Relaxed structures: SrAuP

In SrAuP, one P atom in 8 was replaced by S or Sb. All runs used one cell of 24 atoms, in which the atoms and the lattice relaxed.

SrAuP (Immm), relaxed in HSE06:
{"group": "Immm", "cell": {"a": 4.338, "b": 7.519, "c": 8.536}, "sites": [["Au", "4g", 0, 0.3161, 0], ["P", "4h", 0, 0.3481, 0.5], ["Sr", "4i", 0, 0, 0.2595]]}

S substituting for P in SrAuP (Immm), 1 in 8, relaxed in r2SCAN:
{"group": "Fmm2", "cell": {"a": 8.666, "b": 16.791, "c": 15.591}, "sites": [["Au", "8c", 0, 0.2485, 0.9118], ["Au", "8c", 0, 0.2492, 0.0887], ["Au", "8d", 0.2291, 0, 0.1627], ["Au", "8d", 0.2464, 0, 0.8398], ["P", "4a", 0, 0, 0.0802], ["P", "4a", 0, 0, 0.4018], ["P", "4a", 0, 0, 0.9071], ["P", "8b", 0.25, 0.25, 0.1745], ["P", "8b", 0.25, 0.25, 0.325], ["S", "4a", 0, 0, 0.6058], ["Sr", "8c", 0, 0.1221, 0.7493], ["Sr", "8c", 0, 0.1242, 0.2518], ["Sr", "16e", 0.2448, 0.1243, 0.4996]]}

S substituting for P in SrAuP (Immm), 1 in 8, relaxed in PBEsol:
{"group": "Fmm2", "cell": {"a": 8.6, "b": 16.634, "c": 15.246}, "sites": [["Au", "8c", 0, 0.2475, 0.0901], ["Au", "8c", 0, 0.2483, 0.9096], ["Au", "8d", 0.2283, 0, 0.8379], ["Au", "8d", 0.2453, 0, 0.1596], ["P", "4a", 0, 0, 0.0855], ["P", "4a", 0, 0, 0.5948], ["P", "4a", 0, 0, 0.9269], ["P", "8b", 0.25, 0.25, 0.1735], ["P", "8b", 0.25, 0.25, 0.3264], ["S", "4a", 0, 0, 0.3993], ["Sr", "8c", 0, 0.1202, 0.2515], ["Sr", "8c", 0, 0.1232, 0.7481], ["Sr", "16e", 0.2427, 0.126, 0.5]]}

S substituting for P in SrAuP (Immm), 1 in 8, relaxed in HSE06:
{"group": "Fmm2", "cell": {"a": 8.669, "b": 16.825, "c": 15.542}, "sites": [["Au", "8c", 0, 0.248, 0.9112], ["Au", "8c", 0, 0.2487, 0.0894], ["Au", "8d", 0.2282, 0, 0.162], ["Au", "8d", 0.2456, 0, 0.84], ["P", "4a", 0, 0, 0.077], ["P", "4a", 0, 0, 0.4022], ["P", "4a", 0, 0, 0.9097], ["P", "8b", 0.25, 0.25, 0.175], ["P", "8b", 0.25, 0.25, 0.3247], ["S", "4a", 0, 0, 0.6058], ["Sr", "8c", 0, 0.1217, 0.7491], ["Sr", "8c", 0, 0.124, 0.2523], ["Sr", "16e", 0.2435, 0.1246, 0.4995]]}

Sb substituting for P in SrAuP (Immm), 1 in 8, relaxed in r2SCAN:
{"group": "Fmm2", "cell": {"a": 8.777, "b": 17.097, "c": 15.265}, "sites": [["Au", "8c", 0, 0.2482, 0.9085], ["Au", "8c", 0, 0.2487, 0.0903], ["Au", "8d", 0.2312, 0, 0.3368], ["Au", "8d", 0.2433, 0, 0.6585], ["P", "4a", 0, 0, 0.0898], ["P", "4a", 0, 0, 0.4254], ["P", "4a", 0, 0, 0.5773], ["P", "8b", 0.25, 0.25, 0.1739], ["P", "8b", 0.25, 0.25, 0.3261], ["Sb", "4a", 0, 0, 0.9224], ["Sr", "8c", 0, 0.1227, 0.2493], ["Sr", "8c", 0, 0.1227, 0.7473], ["Sr", "16e", 0.2441, 0.1313, 0.5009]]}

Sb substituting for P in SrAuP (Immm), 1 in 8, relaxed in PBEsol:
{"group": "Fmm2", "cell": {"a": 8.697, "b": 16.925, "c": 15.088}, "sites": [["Au", "8c", 0, 0.2477, 0.4078], ["Au", "8c", 0, 0.2485, 0.5912], ["Au", "8d", 0.2315, 0, 0.8372], ["Au", "8d", 0.2436, 0, 0.1577], ["P", "4a", 0, 0, 0.0778], ["P", "4a", 0, 0, 0.5906], ["P", "4a", 0, 0, 0.9251], ["P", "8b", 0.25, 0.25, 0.1732], ["P", "8b", 0.25, 0.25, 0.3267], ["Sb", "4a", 0, 0, 0.4222], ["Sr", "8c", 0, 0.1223, 0.2471], ["Sr", "8c", 0, 0.1225, 0.7497], ["Sr", "16e", 0.2439, 0.1316, 0.0008]]}

Sb substituting for P in SrAuP (Immm), 1 in 8, relaxed in HSE06:
{"group": "Fmm2", "cell": {"a": 8.781, "b": 17.13, "c": 15.242}, "sites": [["Au", "8c", 0, 0.2481, 0.408], ["Au", "8c", 0, 0.2487, 0.5907], ["Au", "8d", 0.2318, 0, 0.8376], ["Au", "8d", 0.2435, 0, 0.1582], ["P", "4a", 0, 0, 0.0768], ["P", "4a", 0, 0, 0.5895], ["P", "4a", 0, 0, 0.9257], ["P", "8b", 0.25, 0.25, 0.1742], ["P", "8b", 0.25, 0.25, 0.3255], ["Sb", "4a", 0, 0, 0.4228], ["Sr", "8c", 0, 0.1223, 0.7493], ["Sr", "8c", 0, 0.1223, 0.2474], ["Sr", "16e", 0.2442, 0.1312, 0.0008]]}
